Trigonal KPdAu3C6N6 from first principles

This crystal was built from KNiAu3C6N6 (P312) by replacing Ni by Pd.

Method
r2SCAN: meta-GGA DFT (VASP), gave the structure
PBEsol: plane-wave DFT (GPAW), relaxed for itself
BEEF-vdW: plane-wave DFT (VASP), relaxed for itself

Computing times, on virtual CPUs of a shared AMD EPYC server
Method | k-points | One run
r2SCAN (VASP) | 5×5×4 | not given
r2SCAN (GPAW) | 5×5×4 | 29 min on 8 CPUs
PBEsol (GPAW) | 5×5×4 | 2.9 min on 8 CPUs
BEEF-vdW (VASP) | 5×5×4 | not given
r2SCAN+rVV10 (VASP) | 5×5×4 | not given
HSE06 (VASP) | 3×3×2 | not given
PBEsol+DMFT (w2dynamics) | 6×6×4 | not given
One run is the wall time to compute the 17-atom cell from scratch, at fixed geometry with those k-points, plus any analysis of its bands, orbitals and charges, which differs between methods. DMFT's k-points and times are for primitive cells, which can have fewer atoms, and one run covers its bands and all the iterations of its loop.

The formation energy's elemental references include diamond-cubic C. BEEF-vdW is a GGA with nonlocal correlation for dispersion forces, fitted with surface chemistry in mind. The density of states is a broadened average over interpolated bands, and can be 20% or more from the value at the Fermi level itself. A review of the runs doubts the band gap, density of states and formation energy from r2SCAN (VASP), PBEsol (GPAW), BEEF-vdW (VASP), r2SCAN+rVV10 (VASP) and HSE06 (VASP), as a missing or small moment may come from starting with too little spin, or none. A review of the runs doubts the band gap from PBEsol+DMFT (w2dynamics), as the run may have ended in a false, metastable or unconverged electronic or spin state.

Structure
The crystal is trigonal (P312). Its primitive cell in POSCAR format:
KPdAu3C6N6
1.0
6.7063 0 0
-3.3532 5.8078 0
0 0 8.0484
C N K Pd Au
6 6 1 1 3
Direct
0.3393 0.0174 0.2895
0.9826 0.3218 0.2895
0.6782 0.6607 0.2895
0.9826 0.6607 0.7105
0.6782 0.0174 0.7105
0.3393 0.3218 0.7105
0.0736 0.4073 0.1646
0.5927 0.6663 0.1646
0.3337 0.9264 0.1646
0.5927 0.9264 0.8354
0.3337 0.4073 0.8354
0.0736 0.6663 0.8354
0 0 0
0.3333 0.6667 0
0.8293 0.1707 0.5
0.8293 0.6586 0.5
0.3414 0.1707 0.5

Stability
In r2SCAN it is unstable against its elements.

Properties
Property | r2SCAN | PBEsol | BEEF-vdW
Formation energy (eV/atom) | 0.257 | 0.407 | 0.249
Volume per atom (Å³) | 18.44 | 17.68 | 20.34
Density of states within 0.4 eV of E_F (states/eV per atom) | 0.33 | 0.33 | 0.33

It has no band gap in r2SCAN, and the states at the Fermi level are mainly Pd d. In GPAW, r2SCAN gives a formation energy of 0.304 eV/atom. The machine-learned potential MACE-MPA-0 has no result, as it relaxes the crystal to another structure. Dynamical mean-field theory (PBEsol+DMFT in w2dynamics; U = 5.2 eV and J = 0.7 eV on Pd d; a static U of 6 eV on N p) describes the paramagnet at 600 K. Such results depend on U and J, and a gap is typically 0.6 eV off. The paramagnet is an insulator, whose states are 30% Pd d just below the gap and 61% just above. It has a gap of about 1.3 eV and unscreened d moments of up to 1.4 μB.